Tetragonal BaMg4Sn2Si from first principles

BaMg4Sn2Si was derived from BaMg4Ge2Si (P4/mmm) by replacing Ge by Sn.

Method
Structure relaxed by r2SCAN in our DFT code. Relaxed separately: the hybrid HSE06 (our DFT code), PBEsol (our DFT code) and the machine-learned potential PET-MAD-S 1.6.

Computing times, on virtual CPUs of a shared AMD EPYC server
Method | k-points | One run
r2SCAN (our DFT code) | 8×8×4 | 54 s on 1 CPU
PBEsol (our DFT code) | 8×8×4 | 35 s on 1 CPU
SCAN+rVV10 (VASP) | 8×8×4 | not given
r2SCAN+SOC (our DFT code) | 8×8×4 | 55 s on 2 CPUs
HSE06 (our DFT code) | 7×7×3 | 36 s on 4 CPUs
HSE12 (our DFT code) | 7×7×3 | 43 s on 4 CPUs
PET-MAD-S 1.6 | n/a | under 1 s on 1 CPU
One run is the wall time to compute the 8-atom cell from scratch, at fixed geometry with those k-points, plus any analysis of its bands, orbitals and charges, which differs between methods.

HSE06 tends to make a metal's bands too wide and its moments too large, so a GGA is often nearer to measurement. The density of states is a broadened average over interpolated bands, and can be 20% or more from the value at the Fermi level itself.

Structure
The crystal is tetragonal (P4/mmm). Its primitive cell in fractional coordinates:
a, b, c = 4.774, 4.774, 9.233 Å; α, β, γ = 90°, 90°, 90°
Mg 0 0.5 0.3311
Mg 0 0.5 0.6689
Mg 0.5 0 0.3311
Mg 0.5 0 0.6689
Si 0 0 0.5
Sn 0.5 0.5 0.1565
Sn 0.5 0.5 0.8435
Ba 0 0 0

Properties
Property | Method and value
Formation energy (eV/atom) | r2SCAN gives −0.405, HSE06 gives −0.384, PBEsol gives −0.367, PET-MAD-S 1.6 gives −0.423
Volume per atom (Å³) | r2SCAN gives 26.30, HSE06 gives 26.25, PBEsol gives 25.74, PET-MAD-S 1.6 gives 26.09
Bulk modulus (GPa) | HSE06 gives 46, PBEsol gives 46, PET-MAD-S 1.6 gives 44
Density of states at E_F (states/eV per atom) | r2SCAN gives 0.15, HSE06 gives 0.13, PBEsol gives 0.24
Shear modulus (GPa) | HSE06 gives 34, PBEsol gives 31, PET-MAD-S 1.6 gives 34
Debye temperature from elasticity (K) | HSE06 gives 326, PBEsol gives 308, PET-MAD-S 1.6 gives 323
Highest phonon at Γ (cm⁻¹) | r2SCAN gives 283, HSE06 gives 294, PBEsol gives 273, PET-MAD-S 1.6 gives 290

It has no band gap in r2SCAN. It has none in HSE06 or HSE12 either.

Stability
At 0 K, r2SCAN finds no imaginary vibration at the zone centre.